Crystal record: NiCu3Al (R3m)

This crystal was derived from AgCu3Al (R3m; itself made from Cu by substitution) by replacing Ag by Ni.

The geometry is from PBE (VASP, 500 eV cutoff) under symmetry constraints. Values from the machine-learned potential PET-OMat-S follow a separate relaxation.

Computing times, on virtual CPUs of a shared server
Method | k-points | One run
PBE (VASP) | 14×14×14 | 3.6 min on 4 CPUs
PET-OMat-S | n/a | under 1 s on 1 CPU
One run is the wall time to compute the 5-atom cell from scratch, at fixed geometry with those k-points, plus any analysis of its bands, orbitals and charges, which differs between methods.

The plasma energy is the unscreened one, from the bands' slopes on the Fermi surface, which was sampled on a fine grid of its own, and not on the k-mesh. It is not the plasmon's energy, which is shifted by transitions between bands. Among metals that have been measured, Drude fits to optical data mostly come within 10% of such values for simple and noble metals. They are up to about 40% lower for transition metals and their compounds, and lower still for strongly correlated ones. The mean over directions is a root mean square. The spins were started parallel, and another order may lie lower.

The crystal is trigonal (R3m). Its primitive cell in fractional coordinates:
a, b, c = 2.633, 2.633, 10.438 Å; α, β, γ = 90°, 97.25°, 120°
Al 0.1994 0.5997 0.7991
Cu 0.0024 0.0012 0.0036
Cu 0.3963 0.1981 0.5944
Cu 0.8029 0.4014 0.2043
Ni 0.599 0.7995 0.3986

At 0 K, PET-OMat-S finds no imaginary vibration in a supercell of 80 atoms.

Property | Method and value
Formation energy (eV/atom) | PBE gives −0.014, PET-OMat-S gives −0.013
Spin moment per atom (μB) | PBE gives 0.05
Volume per atom (Å³) | PBE gives 12.40, PET-OMat-S gives 12.20
Drude plasma energy (mean over directions), in eV | PBE gives 5.75

It has no band gap in PBE, and the states at the Fermi level are mainly Ni d and Cu d.